Relaxed structures: CaMgAuIn

Films of CaMgAuIn with (010) faces were cut to different thicknesses. Each has the bulk's composition, and bare surfaces. Indices refer to the conventional cell of the ordered crystal (Cmc21). The in-plane lattice was held at the bulk's, and all atoms relaxed.

CaMgAuIn (Cmc21), relaxed in PBEsol (VASP):
{"group": "Cmc2_1", "cell": {"a": 4.45, "b": 10.393, "c": 7.93}, "sites": [["Au", "4a", 0, 0.2243, 0.4969], ["Ca", "4a", 0, 0.0638, 0.0003], ["In", "4a", 0, 0.3637, 0.1948], ["Mg", "4a", 0, 0.3475, 0.8052]]}

The (010) surface of CaMgAuIn (Cmc21), 5.2 Å film, relaxed in r2SCAN (VASP):
8
Lattice="7.9742 0 0 0 4.4872 0 0 0 16.8707" pbc="T T F"
Ca 0.211 0 6.473
In 2.469 2.244 7.423
Mg 5.406 2.244 7.377
Au 3.898 0 8.373
Au 7.885 2.244 8.497
In 6.456 0 9.447
Mg 1.419 0 9.494
Ca 4.198 2.244 10.398

The (010) surface of CaMgAuIn (Cmc21), 5.2 Å film, relaxed in PBEsol (VASP):
8
Lattice="7.9301 0 0 0 4.4499 0 0 0 16.8707" pbc="T T F"
Ca 0.2 0 6.524
Mg 5.392 2.225 7.346
In 2.445 2.225 7.41
Au 3.881 0 8.328
Au 7.846 2.225 8.542
Mg 1.427 0 9.524
In 6.41 0 9.461
Ca 4.165 2.225 10.347

The (010) surface of CaMgAuIn (Cmc21), 10.4 Å film, relaxed in r2SCAN (VASP):
16
Lattice="7.9742 0 0 0 4.4872 0 0 0 22.0665" pbc="T T F"
Ca 0.182 0 6.546
In 2.503 2.244 7.308
Mg 5.476 2.244 7.523
Au 3.953 0 8.148
Au 7.969 2.244 8.559
Mg 1.524 0 9.475
In 6.385 0 9.59
Ca 3.949 2.244 10.455
Ca 7.936 2.244 11.611
In 2.398 0 12.477
Mg 5.511 0 12.591
Au 3.982 2.244 13.508
Au 7.94 0 13.919
Mg 1.489 2.244 14.544
In 6.49 2.244 14.759
Ca 4.169 0 15.521

The (010) surface of CaMgAuIn (Cmc21), 10.4 Å film, relaxed in PBEsol (VASP):
16
Lattice="7.9301 0 0 0 4.4499 0 0 0 22.0665" pbc="T T F"
Ca 0.179 0 6.587
In 2.477 2.225 7.314
Mg 5.451 2.225 7.503
Au 3.931 0 8.153
Au 7.923 2.225 8.592
Mg 1.521 0 9.509
In 6.346 0 9.603
Ca 3.936 2.225 10.439
Ca 7.901 2.225 11.627
In 2.381 0 12.463
Mg 5.486 0 12.558
Au 3.958 2.225 13.475
Au 7.896 0 13.913
Mg 1.486 2.225 14.564
In 6.442 2.225 14.753
Ca 4.144 0 15.479

The (010) surface of CaMgAuIn (Cmc21), 15.6 Å film, relaxed in r2SCAN (VASP):
24
Lattice="7.9742 0 0 0 4.4872 0 0 0 27.2624" pbc="T T F"
Ca 0.179 0 6.57
In 2.507 2.244 7.314
Mg 5.493 2.244 7.503
Au 3.97 0 8.135
Au 0.005 2.244 8.586
Mg 1.535 0 9.485
In 6.397 0 9.604
Ca 3.971 2.244 10.417
Ca 7.937 2.244 11.648
In 2.421 0 12.461
Mg 5.513 0 12.658
Au 3.997 2.244 13.39
Au 0.009 0 13.872
Mg 1.525 2.244 14.604
In 6.408 2.244 14.802
Ca 3.95 0 15.615
Ca 7.959 0 16.846
In 2.41 2.244 17.658
Mg 5.522 2.244 17.777
Au 3.992 0 18.677
Au 7.957 2.244 19.128
Mg 1.506 0 19.76
In 6.494 0 19.948
Ca 4.166 2.244 20.692

The (010) surface of CaMgAuIn (Cmc21), 15.6 Å film, relaxed in PBEsol (VASP):
24
Lattice="7.9301 0 0 0 4.4499 0 0 0 27.2624" pbc="T T F"
Ca 0.168 0 6.62
In 2.479 2.225 7.341
Mg 5.464 2.225 7.489
Au 3.946 0 8.152
Au 7.927 2.225 8.62
Mg 1.53 0 9.526
In 6.358 0 9.625
Ca 3.962 2.225 10.415
Ca 7.906 2.225 11.667
In 2.409 0 12.464
Mg 5.49 0 12.633
Au 3.974 2.225 13.385
Au 0.009 0 13.877
Mg 1.525 2.225 14.629
In 6.374 2.225 14.798
Ca 3.941 0 15.596
Ca 7.927 0 16.848
In 2.393 2.225 17.637
Mg 5.495 2.225 17.736
Au 3.962 0 18.642
Au 7.911 2.225 19.11
Mg 1.499 0 19.773
In 6.444 0 19.921
Ca 4.134 2.225 20.642
